La3YNi4 (Cm)

This crystal was derived from LaNi (Cmcm) by replacing 25% of the La by Y in an ordered pattern.

How was it computed?
Structure relaxed by r2SCAN in our DFT code. Relaxed separately: the hybrid HSEsol (our DFT code) and PBEsol (our DFT code).

Computing times, on virtual CPUs of a shared Intel Xeon server
Method | k-points | One run
r2SCAN (our DFT code) | 7×7×7 | 6.2 min on 1 CPU
PBEsol (our DFT code) | 7×7×7 | 2.8 min on 1 CPU
LAK (VASP) | 7×7×7 | not given
HSEsol (our DFT code) | 6×6×6 | 2.4 min on 6 CPUs
One run is the wall time to compute the 8-atom cell from scratch, at fixed geometry with those k-points, plus any analysis of its bands, orbitals and charges, which differs between methods.

The properties listed below are for a state with no moment on Ni. HSEsol tends to make a metal's bands too wide and its moments too large, so a GGA is often nearer to measurement. HSEsol is HSE06's screened hybrid on PBEsol in place of PBE. The density of states is a broadened average over interpolated bands, and can be 20% or more from the value at the Fermi level itself.

Where are the atoms?
Monoclinic, Cm (No. 8), with a = 7.614 Å, b = 8.681 Å, c = 5.643 Å, β = 109.6°
Ni 2a (0.834, 0, 0.844), 2a (0.345, 0, 0.870), 4b (0.412, 0.250, 0.145)
Y 2a (0.694, 0, 0.266)
La 2a (0.191, 0, 0.272), 4b (0.057, 0.252, 0.728)

What does the calculation predict?
Property | Method and value
Formation energy (eV/atom) | r2SCAN gives −0.290, PBEsol gives −0.315
Volume per atom (Å³) | r2SCAN gives 21.97, HSEsol gives 21.22, PBEsol gives 21.03
Bulk modulus (GPa) | PBEsol gives 68
Density of states within 0.4 eV of E_F (states/eV per atom) | r2SCAN gives 0.78, HSEsol gives 0.58, PBEsol gives 0.81
Shear modulus (GPa) | PBEsol gives 19
Debye temperature from elasticity (K) | PBEsol gives 196

It has no band gap in r2SCAN, and the states at the Fermi level are mainly La d and Ni d. It has none in HSEsol either.

What is known of its stability?
At 0 K, r2SCAN finds no imaginary vibration at the zone centre. Its r2SCAN energy of mixing from LaNi and YNi in the Cmcm structure is +8 meV/atom.